Crystal record: In7AlAs3Sb5 (P3m1)

The starting structure is that of InSb (Cmc2_1), with 1/8 of the In replaced by Al and 3/8 of the Sb replaced by As in one ordered arrangement.

Method
PBEsol: plane-wave DFT (VASP), gave the structure
PET-OMat-S: machine-learned potential, relaxed for itself

Computing times, on virtual CPUs of a shared server
Method | k-points | One run
PBEsol (VASP) | 7×7×1 | 5.7 min on 2 CPUs
PET-OMat-S | n/a | under 1 s on 1 CPU
One run is the wall time to compute the 16-atom cell from scratch, at fixed geometry with those k-points, plus any analysis of its bands, orbitals and charges, which differs between methods.

Properties
Formation energy (eV/atom): PBEsol gives −0.095, PET-OMat-S gives −0.138
Volume per atom (Å³): PBEsol gives 31.45, PET-OMat-S gives 33.12
Bulk modulus (GPa): PET-OMat-S gives 42

It has no band gap in PBEsol.

Stability
At 0 K, PET-OMat-S finds no imaginary vibration in a supercell of 64 atoms.

Structure
Trigonal, P3m1 (No. 156), with a = 4.452 Å, c = 29.317 Å
Al 1c (2/3, 1/3, 0.7503)
As 1c (2/3, 1/3, 0.4164), 1c (2/3, 1/3, 0.6659), 1b (1/3, 2/3, 0.7718)
In 1b (1/3, 2/3, 0.1253), 1c (2/3, 1/3, 0.9937), 1b (1/3, 2/3, 0.3892), 1c (2/3, 1/3, 0.2570), 1b (1/3, 2/3, 0.6386), 1c (2/3, 1/3, 0.5066), 1b (1/3, 2/3, 0.8621)
Sb 1b (1/3, 2/3, 0.0295), 1c (2/3, 1/3, 0.1610), 1b (1/3, 2/3, 0.2925), 1b (1/3, 2/3, 0.5421), 1c (2/3, 1/3, 0.8980)

Al has 4 As at 2.48 to 2.65 Å.